Relaxed structures: RuCuAl4

One point defect at a time was put into RuCuAl4: Ru vacancy; Cu-on-Ru antisite. The perfect cell has 24 atoms. Its lattice was held, and the atoms relaxed.

A neutral Ru vacancy in RuCuAl4 (R-3m), 24-atom cell, relaxed in PBEsol (VASP):
{"group": "R-3m", "cell": {"a": 8.157, "c": 20.272}, "sites": [["Al", "6c", 0, 0, 0.1255], ["Al", "6c", 0, 0, 0.3742], ["Al", "18h", 0.0004, 0.5002, 0.3752], ["Al", "18h", 0.0018, 0.5009, 0.1242], ["Cu", "3b", 0, 0, 0.5], ["Cu", "9d", 0, 0.5, 0.5], ["Ru", "9e", 0, 0.5, 0]]}

A neutral Cu-on-Ru antisite in RuCuAl4 (R-3m), 24-atom cell, relaxed in PBEsol (VASP):
{"group": "R-3m", "cell": {"a": 8.157, "c": 20.272}, "sites": [["Al", "6c", 0, 0, 0.1252], ["Al", "6c", 0, 0, 0.3744], ["Al", "18h", 0.001, 0.5005, 0.1244], ["Al", "18h", 0.0032, 0.5016, 0.3753], ["Cu", "3a", 0, 0, 0], ["Cu", "3b", 0, 0, 0.5], ["Cu", "9d", 0, 0.5, 0.5], ["Ru", "9e", 0, 0.5, 0]]}
